Relaxed structures: VFe2Pt2

Films of VFe2Pt2 were cut with (001), (100) or (110) faces. Each has the bulk's composition, and bare surfaces. Indices refer to the conventional cell of the ordered crystal (C2/m). On the tetragonal axes of the simpler crystal in which Fe and Pt aren't told apart, (001) is of the type {110}, (100) is of the type {100} and (110) is of the type {101}. The in-plane lattice was held at the bulk's, and all atoms relaxed.

The (001) surface of VFe2Pt2 (C2/m), 8.5 Å film, spin-polarized, relaxed in PBEsol (doubtful):
10
Lattice="4.5626 -0.0001 0 -1.5242 3.4038 0 0 0 20.4847" pbc="T T F"
Pt 2.374 3.106 6.564
Fe 1.6 0.717 7.319
V 3.774 1.69 8.145
Fe 1.494 2.712 8.935
Pt 0.759 0.34 9.759
Pt 3.026 1.355 10.726
Fe 0.768 2.387 11.55
V 0.012 0.005 12.34
Fe 2.185 0.979 13.166
Pt -0.113 1.993 13.921

The (100) surface of VFe2Pt2 (C2/m), 8.9 Å film, spin-polarized, relaxed in PBEsol (doubtful):
15
Lattice="3.7295 0 0 0 5.9352 0 0 0 21.3105" pbc="T T F"
Fe 1.865 0.369 6.686
Pt 0 4.646 7.212
V 1.865 3.044 7.841
Pt 0 1.218 8.145
Fe 1.865 5.264 8.888
Fe 0 3.471 9.481
Pt 1.865 1.645 10.1
V 0 5.835 10.655
Pt 1.865 4.09 11.211
Fe 0 2.264 11.829
Fe 1.865 0.47 12.422
Pt 0 4.517 13.166
V 1.865 2.691 13.47
Pt 0 1.089 14.098
Fe 1.865 5.365 14.624

The (110) surface of VFe2Pt2 (C2/m), 9.5 Å film, spin-polarized, relaxed in PBEsol (doubtful):
15
Lattice="4.5626 -0.0002 0 -0.7672 4.5633 0 0 0 21.9008" pbc="T T F"
Pt 2.205 3.562 6.584
Fe 0.706 0.104 7.225
V 3.103 1.27 7.822
Fe 0.721 2.413 8.329
Pt 3.046 3.515 9.1
Pt 1.519 0.274 9.659
Fe 3.809 1.373 10.326
V 1.514 2.535 10.95
Fe 3.782 3.697 11.575
Pt 2.276 0.234 12.242
Pt -0.018 1.555 12.801
Fe 2.307 2.658 13.572
V -0.074 3.801 14.079
Fe 3.089 0.403 14.676
Pt 0.823 1.509 15.317
